Relaxed structures: Sc3SiSe

The outermost plane of Sc on both faces of a (100) film of Sc3SiSe was replaced by Fe, Ga or Y. The film has 20 atoms in its cell. They relaxed, at the in-plane lattice that an earlier step gave it.

A (100) film of Sc3SiSe, about 15 Å thick (on the ordered crystal's own axes), relaxed in PBEsol:
20
Lattice="3.7393 0 0 0 7.5921 0 0 0 26.2233" pbc="T T F"
Se 2.804 4.844 6.561
Sc 2.804 2.317 6.843
Sc 2.804 6.908 8.208
Si 0.935 1.285 8.39
Sc 0.935 4.255 8.537
Sc 2.804 2.136 10.2
Si 2.804 4.947 10.393
Sc 0.935 6.931 10.623
Se 0.935 1.571 12.04
Sc 0.935 4.2 12.283
Sc 2.804 1.446 13.94
Se 2.804 4.075 14.183
Sc 2.804 6.307 15.601
Si 0.935 0.699 15.83
Sc 0.935 3.51 16.023
Sc 2.804 1.392 17.686
Si 2.804 4.361 17.833
Sc 0.935 6.33 18.016
Sc 0.935 3.329 19.38
Se 0.935 0.802 19.663

A (100) film of Sc3SiSe, about 15 Å thick (on the ordered crystal's own axes), with Fe for the outermost Sc, spin-polarized, relaxed in PBEsol:
20
Lattice="3.7393 0 0 0 7.5921 0 0 0 26.1042" pbc="T T F"
Se 2.804 4.505 6.62
Fe 2.804 2.298 7.546
Sc 2.804 6.83 7.959
Si 0.935 1.194 8.297
Sc 0.935 4.098 8.46
Sc 2.804 2.108 10.105
Si 2.804 5.004 10.342
Sc 0.935 6.949 10.507
Se 0.935 1.556 11.994
Sc 0.935 4.202 12.194
Sc 2.804 1.444 13.91
Se 2.804 4.09 14.11
Sc 2.804 6.289 15.597
Si 0.935 0.642 15.762
Sc 0.935 3.538 16
Sc 2.804 1.548 17.644
Si 2.804 4.452 17.808
Sc 0.935 6.408 18.145
Fe 0.935 3.348 18.558
Se 0.935 1.141 19.484

A (100) film of Sc3SiSe, about 15 Å thick (on the ordered crystal's own axes), with Ga for the outermost Sc, relaxed in PBEsol:
20
Lattice="3.7393 0 0 0 7.5921 0 0 0 26.1042" pbc="T T F"
Se 2.804 4.426 6.461
Ga 2.804 1.972 7.123
Sc 2.804 6.746 7.865
Sc 0.935 4.041 8.391
Si 0.935 1.218 8.481
Si 2.804 4.947 10.227
Sc 2.804 2.116 10.289
Sc 0.935 6.899 10.371
Se 0.935 1.424 12.077
Sc 0.935 4.143 12.128
Sc 2.804 1.503 13.976
Se 2.804 4.222 14.027
Sc 2.804 6.339 15.733
Sc 0.935 3.53 15.815
Si 0.935 0.699 15.877
Si 2.804 4.428 17.623
Sc 2.804 1.605 17.713
Sc 0.935 6.492 18.239
Ga 0.935 3.674 18.981
Se 0.935 1.22 19.644

A (100) film of Sc3SiSe, about 15 Å thick (on the ordered crystal's own axes), with Y for the outermost Sc, relaxed in PBEsol:
20
Lattice="3.7393 0 0 0 7.5921 0 0 0 26.1042" pbc="T T F"
Y 2.804 2.235 6.455
Se 2.804 4.913 6.489
Sc 2.804 6.921 8.176
Si 0.935 1.305 8.337
Sc 0.935 4.252 8.444
Sc 2.804 2.136 10.142
Si 2.804 4.936 10.313
Sc 0.935 6.931 10.585
Se 0.935 1.578 11.985
Sc 0.935 4.204 12.225
Sc 2.804 1.442 13.88
Se 2.804 4.068 14.12
Sc 2.804 6.307 15.519
Si 0.935 0.71 15.791
Sc 0.935 3.51 15.962
Sc 2.804 1.394 17.66
Si 2.804 4.341 17.767
Sc 0.935 6.317 17.928
Se 0.935 0.733 19.616
Y 0.935 3.411 19.649
